Computed properties of Hf2NiGa3 (R-3m)

Hf2NiGa3 was built from Hf2NiAl3 (R-3m) by replacing Al by Ga.

Method
We optimised the atoms and lattice with plane-wave r2SCAN in our DFT code, keeping the symmetry. For comparison we relaxed it with the hybrid HSE06 (our DFT code), PBEsol (our DFT code) and the machine-learned potential PET-OMat-S.

Computing times, on virtual CPUs of a shared AMD EPYC server
Method | k-points | One run
r2SCAN (our DFT code) | 9×9×9 | 54 s on 1 CPU
PBEsol (our DFT code) | 9×9×9 | 35 s on 1 CPU
rMS-RPBEl (VASP) | 9×9×9 | not given
LAK (VASP) | 9×9×9 | not given
HSE06 (our DFT code) | 9×9×9 | 36 s on 12 CPUs
PET-OMat-S | n/a | under 1 s on 1 CPU
One run is the wall time to compute the 6-atom cell from scratch, at fixed geometry with those k-points, plus any analysis of its bands, orbitals and charges, which differs between methods.

The properties listed below are for a state with no moment on Ni. HSE06 tends to make a metal's bands too wide and its moments too large, so a GGA is often nearer to measurement. The density of states is a broadened average over interpolated bands, and can be 20% or more from the value at the Fermi level itself.

Structure
data_Hf2NiGa3
_symmetry_space_group_name_H-M 'R-3m'
_symmetry_Int_Tables_number 166
_cell_length_a 5.172
_cell_length_b 5.172
_cell_length_c 12.199
_cell_angle_alpha 90
_cell_angle_beta 90
_cell_angle_gamma 120
loop_
_atom_site_label
_atom_site_fract_x
_atom_site_fract_y
_atom_site_fract_z
Ga1 0 0.5 0.5
Ni1 0 0 0
Hf1 0 0 0.373

Properties
Property | r2SCAN | HSE06 | PBEsol | PET-OMat-S
Formation energy (eV/atom) | −0.521 | −0.516 | −0.530 | −0.480
Volume per atom (Å³) | 15.70 | 15.91 | 15.47 | 16.05
Bulk modulus (GPa) | n/a | 141 | 147 | 130
Density of states at E_F (states/eV per atom) | 0.67 | 0.53 | 0.77 | n/a
Shear modulus (GPa) | n/a | 82 | 83 | 78
Debye temperature from elasticity (K) | n/a | 361 | 363 | 353
Highest phonon at Γ (cm⁻¹) | 305 | 301 | 309 | 298

It has no band gap in r2SCAN, and the states at the Fermi level are mainly Hf d and Ni d. It has none in HSE06 either.

Stability
At 0 K, r2SCAN finds no imaginary vibration at the zone centre.